Relaxed structures: Au2Cu

In Au2Cu, one Au atom in 18 was replaced by Ga, Ag or Hg. All runs used one cell of 27 atoms, in which the atoms and the lattice relaxed.

Au2Cu (I4/mmm), relaxed in r2SCAN (our DFT code):
{"group": "I4/mmm", "cell": {"a": 2.914, "c": 10.986}, "sites": [["Au", "4e", 0, 0, 0.3458], ["Cu", "2a", 0, 0, 0]]}

Au2Cu (I4/mmm), relaxed in PBEsol (VASP):
{"group": "I4/mmm", "cell": {"a": 2.876, "c": 10.974}, "sites": [["Au", "4e", 0, 0, 0.3447], ["Cu", "2a", 0, 0, 0]]}

Au2Cu (I4/mmm), relaxed in PBEsol+D3(BJ)-ATM (our DFT code):
{"group": "I4/mmm", "cell": {"a": 2.857, "c": 10.849}, "sites": [["Au", "4e", 0, 0, 0.3448], ["Cu", "2a", 0, 0, 0]]}

Au2Cu (I4/mmm), relaxed in HSEsol (our DFT code):
{"group": "I4/mmm", "cell": {"a": 2.881, "c": 10.953}, "sites": [["Au", "4e", 0, 0, 0.3442], ["Cu", "2a", 0, 0, 0]]}

Au2Cu (I4/mmm), relaxed in HSE06 (our DFT code):
{"group": "I4/mmm", "cell": {"a": 2.918, "c": 11.075}, "sites": [["Au", "4e", 0, 0, 0.3441], ["Cu", "2a", 0, 0, 0]]}

Ga substituting for Au in Au2Cu (I4/mmm), 1 in 18, relaxed in r2SCAN (our DFT code):
{"group": "I4mm", "cell": {"a": 8.751, "c": 10.899}, "sites": [["Au", "2a", 0, 0, 0.0027], ["Au", "8c", 0.1675, 0.1675, 0.4822], ["Au", "8c", 0.1698, 0.1698, 0.1858], ["Au", "8d", 0, 0.3267, 0.6758], ["Au", "8d", 0, 0.3312, 0.9908], ["Cu", "2a", 0, 0, 0.3317], ["Cu", "8c", 0.1552, 0.1552, 0.8331], ["Cu", "8d", 0, 0.3428, 0.3326], ["Ga", "2a", 0, 0, 0.6642]]}

Ga substituting for Au in Au2Cu (I4/mmm), 1 in 18, relaxed in PBEsol (VASP):
{"group": "I4mm", "cell": {"a": 8.674, "c": 10.813}, "sites": [["Au", "2a", 0, 0, 0.0028], ["Au", "8c", 0.1676, 0.1676, 0.4834], ["Au", "8c", 0.1698, 0.1698, 0.1843], ["Au", "8d", 0, 0.3273, 0.6752], ["Au", "8d", 0, 0.3313, 0.9915], ["Cu", "2a", 0, 0, 0.3317], ["Cu", "8c", 0.1561, 0.1561, 0.8332], ["Cu", "8d", 0, 0.3419, 0.3327], ["Ga", "2a", 0, 0, 0.6641]]}

Ga substituting for Au in Au2Cu (I4/mmm), 1 in 18, relaxed in PBEsol+D3(BJ)-ATM (our DFT code):
{"group": "I4mm", "cell": {"a": 8.616, "c": 10.684}, "sites": [["Au", "2a", 0, 0, 0.0039], ["Au", "8c", 0.1677, 0.1677, 0.4829], ["Au", "8c", 0.1702, 0.1702, 0.185], ["Au", "8d", 0, 0.327, 0.6748], ["Au", "8d", 0, 0.3309, 0.9917], ["Cu", "2a", 0, 0, 0.3315], ["Cu", "8c", 0.1552, 0.1552, 0.8331], ["Cu", "8d", 0, 0.3427, 0.3327], ["Ga", "2a", 0, 0, 0.6637]]}

Ga substituting for Au in Au2Cu (I4/mmm), 1 in 18, relaxed in HSEsol (our DFT code):
{"group": "I4mm", "cell": {"a": 8.69, "c": 10.782}, "sites": [["Au", "2a", 0, 0, 0.003], ["Au", "8c", 0.1676, 0.1676, 0.4843], ["Au", "8c", 0.1696, 0.1696, 0.1838], ["Au", "8d", 0, 0.3277, 0.6749], ["Au", "8d", 0, 0.3313, 0.9918], ["Cu", "2a", 0, 0, 0.3321], ["Cu", "8c", 0.1563, 0.1563, 0.833], ["Cu", "8d", 0, 0.3415, 0.3328], ["Ga", "2a", 0, 0, 0.6626]]}

Ga substituting for Au in Au2Cu (I4/mmm), 1 in 18, relaxed in HSE06 (our DFT code):
{"group": "I4mm", "cell": {"a": 8.776, "c": 10.968}, "sites": [["Au", "2a", 0, 0, 0.0016], ["Au", "8c", 0.1673, 0.1673, 0.4851], ["Au", "8c", 0.1692, 0.1692, 0.1829], ["Au", "8d", 0, 0.328, 0.6751], ["Au", "8d", 0, 0.3316, 0.9916], ["Cu", "2a", 0, 0, 0.3322], ["Cu", "8c", 0.1573, 0.1573, 0.833], ["Cu", "8d", 0, 0.3408, 0.3328], ["Ga", "2a", 0, 0, 0.6638]]}

Ag substituting for Au in Au2Cu (I4/mmm), 1 in 18, relaxed in r2SCAN (our DFT code):
{"group": "I4mm", "cell": {"a": 8.744, "c": 10.973}, "sites": [["Ag", "2a", 0, 0, 0.6825], ["Au", "2a", 0, 0, 0.9784], ["Au", "8c", 0.165, 0.165, 0.4911], ["Au", "8c", 0.1654, 0.1654, 0.176], ["Au", "8d", 0, 0.3329, 0.681], ["Au", "8d", 0, 0.3346, 0.9863], ["Cu", "2a", 0, 0, 0.3336], ["Cu", "8c", 0.1716, 0.1716, 0.8336], ["Cu", "8d", 0, 0.3297, 0.3333]]}

Ag substituting for Au in Au2Cu (I4/mmm), 1 in 18, relaxed in PBEsol (VASP):
{"group": "I4mm", "cell": {"a": 8.626, "c": 10.971}, "sites": [["Ag", "2a", 0, 0, 0.678], ["Au", "2a", 0, 0, 0.9848], ["Au", "8c", 0.1658, 0.1658, 0.4902], ["Au", "8c", 0.1663, 0.1663, 0.1769], ["Au", "8d", 0, 0.3326, 0.6788], ["Au", "8d", 0, 0.3339, 0.9882], ["Cu", "2a", 0, 0, 0.3335], ["Cu", "8c", 0.1684, 0.1684, 0.8335], ["Cu", "8d", 0, 0.3322, 0.3333]]}

Ag substituting for Au in Au2Cu (I4/mmm), 1 in 18, relaxed in PBEsol+D3(BJ)-ATM (our DFT code):
{"group": "I4mm", "cell": {"a": 8.572, "c": 10.836}, "sites": [["Ag", "2a", 0, 0, 0.6762], ["Au", "2a", 0, 0, 0.987], ["Au", "8c", 0.1663, 0.1663, 0.489], ["Au", "8c", 0.1666, 0.1666, 0.1781], ["Au", "8d", 0, 0.3321, 0.6783], ["Au", "8d", 0, 0.3335, 0.9886], ["Cu", "2a", 0, 0, 0.3337], ["Cu", "8c", 0.1668, 0.1668, 0.8334], ["Cu", "8d", 0, 0.3336, 0.3333]]}

Ag substituting for Au in Au2Cu (I4/mmm), 1 in 18, relaxed in HSEsol (our DFT code):
{"group": "I4mm", "cell": {"a": 8.642, "c": 10.954}, "sites": [["Ag", "2a", 0, 0, 0.6791], ["Au", "2a", 0, 0, 0.9843], ["Au", "8c", 0.1656, 0.1656, 0.4912], ["Au", "8c", 0.1661, 0.1661, 0.1759], ["Au", "8d", 0, 0.333, 0.6785], ["Au", "8d", 0, 0.334, 0.9882], ["Cu", "2a", 0, 0, 0.3336], ["Cu", "8c", 0.1694, 0.1694, 0.8336], ["Cu", "8d", 0, 0.3314, 0.3333]]}

Ag substituting for Au in Au2Cu (I4/mmm), 1 in 18, relaxed in HSE06 (our DFT code):
{"group": "I4mm", "cell": {"a": 8.76, "c": 11.064}, "sites": [["Ag", "2a", 0, 0, 0.6816], ["Au", "2a", 0, 0, 0.9816], ["Au", "8c", 0.1649, 0.1649, 0.4926], ["Au", "8c", 0.1656, 0.1656, 0.1744], ["Au", "8d", 0, 0.3336, 0.6791], ["Au", "8d", 0, 0.3345, 0.9877], ["Cu", "2a", 0, 0, 0.3334], ["Cu", "8c", 0.1713, 0.1713, 0.8337], ["Cu", "8d", 0, 0.3298, 0.3332]]}

Hg substituting for Au in Au2Cu (I4/mmm), 1 in 18, relaxed in r2SCAN (our DFT code):
{"group": "I4mm", "cell": {"a": 8.855, "c": 10.776}, "sites": [["Au", "2a", 0, 0, 0.9822], ["Au", "8c", 0.1654, 0.1654, 0.176], ["Au", "8c", 0.1659, 0.1659, 0.4895], ["Au", "8d", 0, 0.3347, 0.9862], ["Au", "8d", 0, 0.3356, 0.6809], ["Cu", "2a", 0, 0, 0.3329], ["Cu", "8c", 0.1721, 0.1721, 0.8345], ["Cu", "8d", 0, 0.3294, 0.3333], ["Hg", "2a", 0, 0, 0.6836]]}

Hg substituting for Au in Au2Cu (I4/mmm), 1 in 18, relaxed in PBEsol (VASP):
{"group": "I4mm", "cell": {"a": 8.773, "c": 10.697}, "sites": [["Au", "2a", 0, 0, 0.9847], ["Au", "8c", 0.1657, 0.1657, 0.176], ["Au", "8c", 0.1663, 0.1663, 0.4895], ["Au", "8d", 0, 0.3343, 0.9876], ["Au", "8d", 0, 0.3354, 0.6793], ["Cu", "2a", 0, 0, 0.333], ["Cu", "8c", 0.171, 0.171, 0.8345], ["Cu", "8d", 0, 0.3307, 0.3332], ["Hg", "2a", 0, 0, 0.6818]]}

Hg substituting for Au in Au2Cu (I4/mmm), 1 in 18, relaxed in PBEsol+D3(BJ)-ATM (our DFT code):
{"group": "I4mm", "cell": {"a": 8.714, "c": 10.565}, "sites": [["Au", "2a", 0, 0, 0.9845], ["Au", "8c", 0.1657, 0.1657, 0.1761], ["Au", "8c", 0.1661, 0.1661, 0.4897], ["Au", "8d", 0, 0.3344, 0.9873], ["Au", "8d", 0, 0.3352, 0.6795], ["Cu", "2a", 0, 0, 0.333], ["Cu", "8c", 0.1707, 0.1707, 0.8343], ["Cu", "8d", 0, 0.3306, 0.3332], ["Hg", "2a", 0, 0, 0.6819]]}

Hg substituting for Au in Au2Cu (I4/mmm), 1 in 18, relaxed in HSEsol (our DFT code):
{"group": "I4mm", "cell": {"a": 8.806, "c": 10.619}, "sites": [["Au", "2a", 0, 0, 0.9846], ["Au", "8c", 0.1655, 0.1655, 0.1754], ["Au", "8c", 0.1662, 0.1662, 0.4903], ["Au", "8d", 0, 0.3345, 0.9878], ["Au", "8d", 0, 0.3353, 0.679], ["Cu", "2a", 0, 0, 0.3332], ["Cu", "8c", 0.1711, 0.1711, 0.8343], ["Cu", "8d", 0, 0.3305, 0.3333], ["Hg", "2a", 0, 0, 0.6816]]}

Hg substituting for Au in Au2Cu (I4/mmm), 1 in 18, relaxed in HSE06 (our DFT code):
{"group": "I4mm", "cell": {"a": 8.885, "c": 10.827}, "sites": [["Au", "2a", 0, 0, 0.9851], ["Au", "8c", 0.1656, 0.1656, 0.1752], ["Au", "8c", 0.1663, 0.1663, 0.4904], ["Au", "8d", 0, 0.3343, 0.9881], ["Au", "8d", 0, 0.3354, 0.6787], ["Cu", "2a", 0, 0, 0.3332], ["Cu", "8c", 0.1711, 0.1711, 0.8344], ["Cu", "8d", 0, 0.3307, 0.3333], ["Hg", "2a", 0, 0, 0.6811]]}
